Crystal record: TiHfC2 (I41/amd)

This crystal was built from TiTaC2 (I41/amd; itself made from TaC by substitution) by replacing Ta by Hf.

Structure relaxed by PBEsol in a DFT program. Relaxed separately: the machine-learned potential PET-OMAD-S.

Computing times, on virtual CPUs of a shared Intel Xeon (Granite Rapids) server
Method | k-points | One run
PBEsol | 11×11×11 | 69 s on 1 CPU
r2SCAN | 11×11×11 | 2.2 min on 1 CPU
PET-OMAD-S | n/a | under 1 s on 1 CPU
One run is the wall time to compute the 8-atom cell from scratch, at fixed geometry with those k-points, plus any analysis of its bands, orbitals and charges, which differs between methods.

The formation energy's elemental references include diamond-cubic C. The resistivity is only the part that phonons cause in a perfect, ordered crystal, by the Boltzmann equation with harmonic phonons and no thermal expansion. In tests, half of 39 compounds measured 1.2 to 2 times PBEsol's, in part from their defects. A third measured more, carbides often several times as much, and a few somewhat less. Spin-orbit coupling is left out, and can matter with Hf: in tests with Ta, W, Re, Ir and Pt, leaving it out put the resistivity 4 to 36% low. The mean over directions is the inverse of the mean conductivity, and is near a polycrystal's value.

The crystal is tetragonal (I41/amd). Its primitive cell in JSON:
{"lattice_angstrom": [[-2.2348, 2.2348, 4.4531], [2.2348, -2.2348, 4.4531], [2.2348, 2.2348, -4.4531]], "species": ["C", "C", "C", "C", "Ti", "Ti", "Hf", "Hf"], "fractional": [[0.9954, 0.4954, 0.5], [0.2454, 0.2454, 0.0], [0.5046, 0.0046, 0.5], [0.7546, 0.7546, 0.0], [0.75, 0.25, 0.5], [0.0, 0.0, 0.0], [0.25, 0.75, 0.5], [0.5, 0.5, 0.0]]}

Method | Formation energy (eV/atom) | Volume per atom (Å³) | Resistivity from phonons at 300 K (mean over directions), in μΩ cm | Bulk modulus (GPa)
PBEsol | −0.909 | 11.12 | 17.2 | 253
PET-OMAD-S | −0.917 | 11.15 | n/a | 253

It has no band gap in PBEsol, and the states at the Fermi level are mainly C p and Ti d.

At 0 K, PBEsol finds no imaginary vibration in a supercell of 216 atoms.